Relaxed structures: Ca2SeTe

Films of Ca2SeTe with (11-20) faces were cut to different thicknesses. Each has the bulk's composition, and bare surfaces. Indices refer to the conventional cell of the ordered crystal (R-3m). On the cubic axes of the simpler crystal in which Se and Te aren't told apart, (11-20) is of the type {110}. The in-plane lattice was held at the bulk's, and all atoms relaxed.

The (11-20) surface of Ca2SeTe (R-3m), 4.4 Å film, relaxed in PBE (GPAW):
8
Lattice="7.5877 -0.0001 0 -2.5085 7.1281 0 0 0 15.1822" pbc="T T F"
Te 3.794 0 6.182
Se -1.254 3.564 6.58
Ca 1.19 1.855 6.898
Ca 3.889 5.273 6.898
Ca 5.143 1.709 8.284
Ca -0.064 5.419 8.284
Se 0 0 8.602
Te 2.54 3.564 9

The (11-20) surface of Ca2SeTe (R-3m), 6.5 Å film, relaxed in PBE (GPAW):
12
Lattice="7.5877 -0.0001 0 -2.5085 7.1281 0 0 0 17.3645" pbc="T T F"
Te 3.794 0 6.315
Se -1.254 3.564 6.608
Ca 1.092 1.815 6.666
Ca 3.988 5.313 6.666
Se 0 0 8.682
Ca 5.128 1.762 8.682
Te 2.54 3.564 8.682
Ca -0.048 5.366 8.682
Ca 1.092 1.815 10.699
Ca 3.988 5.313 10.699
Se -1.254 3.564 10.757
Te 3.794 0 11.049

The (11-20) surface of Ca2SeTe (R-3m), 8.7 Å film, relaxed in PBE (GPAW):
16
Lattice="7.5877 -0.0001 0 -2.5085 7.1281 0 0 0 19.5467" pbc="T T F"
Te 3.794 0 6.251
Se -1.254 3.564 6.561
Ca 1.142 1.795 6.759
Ca 3.937 5.333 6.759
Ca 5.154 1.773 8.468
Ca -0.075 5.355 8.468
Se 0 0 8.679
Te 2.54 3.564 8.761
Te 3.794 0 10.786
Se -1.254 3.564 10.868
Ca 1.179 1.791 11.079
Ca 3.9 5.337 11.079
Ca 5.191 1.769 12.788
Ca -0.112 5.359 12.788
Se 0 0 12.986
Te 2.54 3.564 13.295
